Relaxed structures: C4H10N2S4

Hydrostatic pressure was applied to C4H10N2S4. The atoms and the lattice relaxed at each pressure.

C4H10N2S4 (P21/c), relaxed in vdW-DF3-opt2 (Quantum ESPRESSO):
{"group": "P2_1/c", "cell": {"a": 4.033, "b": 9.328, "c": 12.927, "beta": 93.7}, "sites": [["C", "4e", 0.021, 0.0221, 0.9509], ["C", "4e", 0.0215, 0.172, 0.9181], ["H", "4e", 0.0544, 0.5592, 0.3907], ["H", "4e", 0.3174, 0.5662, 0.1024], ["H", "4e", 0.3388, 0.0925, 0.3136], ["H", "4e", 0.3609, 0.0354, 0.7144], ["H", "4e", 0.3829, 0.5647, 0.8825], ["N", "4e", 0.4909, 0.5146, 0.1559], ["S", "4e", 0.002, 0.6918, 0.995], ["S", "4e", 0.0479, 0.2033, 0.7885]]}

C4H10N2S4 (P21/c), relaxed in vdW-DF-cx (SIESTA):
{"group": "P2_1/c", "cell": {"a": 3.961, "b": 9.336, "c": 12.865, "beta": 93.3}, "sites": [["C", "4e", 0.0301, 0.1738, 0.9167], ["C", "4e", 0.0391, 0.0222, 0.9509], ["H", "4e", 0.1056, 0.5612, 0.3924], ["H", "4e", 0.3119, 0.5687, 0.1024], ["H", "4e", 0.3401, 0.0958, 0.3109], ["H", "4e", 0.3544, 0.0378, 0.7148], ["H", "4e", 0.3757, 0.5611, 0.8829], ["N", "4e", 0.4894, 0.5164, 0.1569], ["S", "4e", 0.0022, 0.6896, 0.9953], ["S", "4e", 0.0528, 0.2055, 0.7853]]}

C4H10N2S4 (P21/c), at 2 GPa, relaxed in r2SCAN+D3(BJ) (our DFT code):
{"group": "P2_1/c", "cell": {"a": 3.797, "b": 9.329, "c": 12.426, "beta": 95.04}, "sites": [["C", "4e", 0.0289, 0.0225, 0.9501], ["C", "4e", 0.0307, 0.1723, 0.918], ["H", "4e", 0.0689, 0.5568, 0.3884], ["H", "4e", 0.3072, 0.57, 0.1002], ["H", "4e", 0.3388, 0.096, 0.3098], ["H", "4e", 0.3528, 0.033, 0.7133], ["H", "4e", 0.3762, 0.5564, 0.8829], ["N", "4e", 0.4877, 0.5192, 0.156], ["S", "4e", 0.0292, 0.1966, 0.5114], ["S", "4e", 0.0321, 0.2054, 0.7839]]}

C4H10N2S4 (P21/c), at 2 GPa, relaxed in rVV10 (our DFT code):
{"group": "P2_1/c", "cell": {"a": 3.811, "b": 9.423, "c": 12.439, "beta": 95.34}, "sites": [["C", "4e", 0.0256, 0.0232, 0.9498], ["C", "4e", 0.0272, 0.1723, 0.9184], ["H", "4e", 0.0625, 0.5553, 0.3871], ["H", "4e", 0.3093, 0.5677, 0.1001], ["H", "4e", 0.3327, 0.0932, 0.3095], ["H", "4e", 0.3553, 0.0347, 0.7147], ["H", "4e", 0.376, 0.5604, 0.8824], ["N", "4e", 0.4906, 0.5166, 0.1565], ["S", "4e", 0.0194, 0.1973, 0.5127], ["S", "4e", 0.0367, 0.207, 0.7837]]}

C4H10N2S4 (P21/c), at 2 GPa, relaxed in vdW-DF-cx (SIESTA):
{"group": "P2_1/c", "cell": {"a": 3.698, "b": 9.415, "c": 12.339, "beta": 94.54}, "sites": [["C", "4e", 0.0333, 0.1736, 0.9164], ["C", "4e", 0.0348, 0.0226, 0.9487], ["H", "4e", 0.0854, 0.5596, 0.3855], ["H", "4e", 0.2958, 0.5723, 0.0974], ["H", "4e", 0.3358, 0.0998, 0.308], ["H", "4e", 0.3415, 0.0364, 0.7138], ["H", "4e", 0.367, 0.555, 0.8854], ["N", "4e", 0.4852, 0.5203, 0.1557], ["S", "4e", 0.0251, 0.1962, 0.5127], ["S", "4e", 0.0389, 0.2086, 0.7798]]}

C4H10N2S4 (P21/c), at 6 GPa, relaxed in r2SCAN+D3(BJ) (our DFT code) (doubtful: the k-mesh, or the interpolation on it, may be too coarse):
{"group": "P2_1/c", "cell": {"a": 3.071, "b": 9.718, "c": 11.962, "beta": 93.96}, "sites": [["C", "4e", 0.0016, 0.5243, 0.5536], ["C", "4e", 0.0245, 0.1643, 0.9181], ["H", "4e", 0.0215, 0.0499, 0.1216], ["H", "4e", 0.2633, 0.5737, 0.0939], ["H", "4e", 0.3054, 0.0364, 0.7084], ["H", "4e", 0.3361, 0.0981, 0.3076], ["H", "4e", 0.3451, 0.5457, 0.8894], ["N", "4e", 0.4717, 0.5221, 0.1524], ["S", "4e", 0.0065, 0.211, 0.7806], ["S", "4e", 0.0707, 0.2138, 0.5208]]}

C4H10N2S4 (P21/c), at 6 GPa, relaxed in rVV10 (our DFT code) (doubtful: the k-mesh, or the interpolation on it, may be too coarse):
{"group": "P2_1/c", "cell": {"a": 3.115, "b": 9.805, "c": 12.013, "beta": 93.64}, "sites": [["C", "4e", 0.0006, 0.5246, 0.5536], ["C", "4e", 0.0205, 0.1642, 0.9184], ["H", "4e", 0.0152, 0.0494, 0.1217], ["H", "4e", 0.269, 0.5737, 0.0937], ["H", "4e", 0.3077, 0.0368, 0.7086], ["H", "4e", 0.3341, 0.0973, 0.3074], ["H", "4e", 0.3443, 0.5468, 0.89], ["N", "4e", 0.4747, 0.5217, 0.1522], ["S", "4e", 0.0042, 0.2112, 0.7801], ["S", "4e", 0.0609, 0.2143, 0.522]]}

C4H10N2S4 (P21/c), at 6 GPa, relaxed in vdW-DF-cx (SIESTA) (doubtful: the k-mesh, or the interpolation on it, may be too coarse):
{"group": "P2_1/c", "cell": {"a": 3.034, "b": 9.787, "c": 11.883, "beta": 93.95}, "sites": [["C", "4e", 0.0002, 0.0238, 0.9446], ["C", "4e", 0.0263, 0.1655, 0.9158], ["H", "4e", 0.0162, 0.0536, 0.1253], ["H", "4e", 0.2545, 0.577, 0.0905], ["H", "4e", 0.3018, 0.0383, 0.7086], ["H", "4e", 0.3289, 0.1021, 0.3069], ["H", "4e", 0.3376, 0.5446, 0.8929], ["N", "4e", 0.4721, 0.5238, 0.1513], ["S", "4e", 0.0099, 0.2131, 0.7756], ["S", "4e", 0.0709, 0.2136, 0.5219]]}

C4H10N2S4 (P21/c), at 8 GPa, relaxed in r2SCAN+D3(BJ) (our DFT code) (doubtful: the k-mesh, or the interpolation on it, may be too coarse):
{"group": "P2_1/c", "cell": {"a": 3.023, "b": 9.672, "c": 11.79, "beta": 94.8}, "sites": [["C", "4e", 0.0037, 0.5243, 0.5544], ["C", "4e", 0.0251, 0.1647, 0.9174], ["H", "4e", 0.0285, 0.0505, 0.1232], ["H", "4e", 0.2587, 0.5751, 0.0931], ["H", "4e", 0.3053, 0.036, 0.7092], ["H", "4e", 0.3313, 0.0996, 0.3063], ["H", "4e", 0.3435, 0.5452, 0.8892], ["N", "4e", 0.4723, 0.5231, 0.1528], ["S", "4e", 0.0013, 0.7119, 0.7218], ["S", "4e", 0.0818, 0.2141, 0.5222]]}

C4H10N2S4 (P21/c), at 8 GPa, relaxed in rVV10 (our DFT code) (doubtful: the k-mesh, or the interpolation on it, may be too coarse):
{"group": "P2_1/c", "cell": {"a": 3.065, "b": 9.761, "c": 11.851, "beta": 94.17}, "sites": [["C", "4e", 0.0021, 0.5245, 0.5544], ["C", "4e", 0.0211, 0.1645, 0.9177], ["H", "4e", 0.0198, 0.05, 0.1232], ["H", "4e", 0.2642, 0.5744, 0.0929], ["H", "4e", 0.3073, 0.0366, 0.7091], ["H", "4e", 0.33, 0.0983, 0.3063], ["H", "4e", 0.3415, 0.5459, 0.8905], ["N", "4e", 0.4751, 0.5225, 0.1524], ["S", "4e", 0.0005, 0.7123, 0.722], ["S", "4e", 0.069, 0.2148, 0.5232]]}

C4H10N2S4 (P21/c), at 8 GPa, relaxed in vdW-DF3-opt2 (Quantum ESPRESSO) (doubtful: the k-mesh, or the interpolation on it, may be too coarse):
{"group": "P2_1/c", "cell": {"a": 3.009, "b": 9.726, "c": 11.723, "beta": 95.08}, "sites": [["C", "4e", 0.0037, 0.5242, 0.555], ["C", "4e", 0.0263, 0.1645, 0.9169], ["H", "4e", 0.0286, 0.0514, 0.1252], ["H", "4e", 0.2519, 0.5769, 0.0907], ["H", "4e", 0.3033, 0.0369, 0.7096], ["H", "4e", 0.327, 0.1016, 0.3057], ["H", "4e", 0.34, 0.545, 0.8916], ["N", "4e", 0.4719, 0.5239, 0.152], ["S", "4e", 0.0022, 0.7125, 0.7239], ["S", "4e", 0.0863, 0.2154, 0.5237]]}

C4H10N2S4 (P21/c), at 8 GPa, relaxed in vdW-DF-cx (SIESTA) (doubtful: the k-mesh, or the interpolation on it, may be too coarse):
{"group": "P2_1/c", "cell": {"a": 2.991, "b": 9.741, "c": 11.721, "beta": 95.4}, "sites": [["C", "4e", 0.0026, 0.5235, 0.5563], ["C", "4e", 0.0296, 0.1655, 0.9149], ["H", "4e", 0.0253, 0.0547, 0.1268], ["H", "4e", 0.2462, 0.5782, 0.0897], ["H", "4e", 0.3024, 0.0377, 0.7096], ["H", "4e", 0.3245, 0.1037, 0.305], ["H", "4e", 0.3381, 0.5438, 0.8924], ["N", "4e", 0.4712, 0.5248, 0.1519], ["S", "4e", 0.0015, 0.2136, 0.7729], ["S", "4e", 0.0902, 0.2141, 0.5231]]}
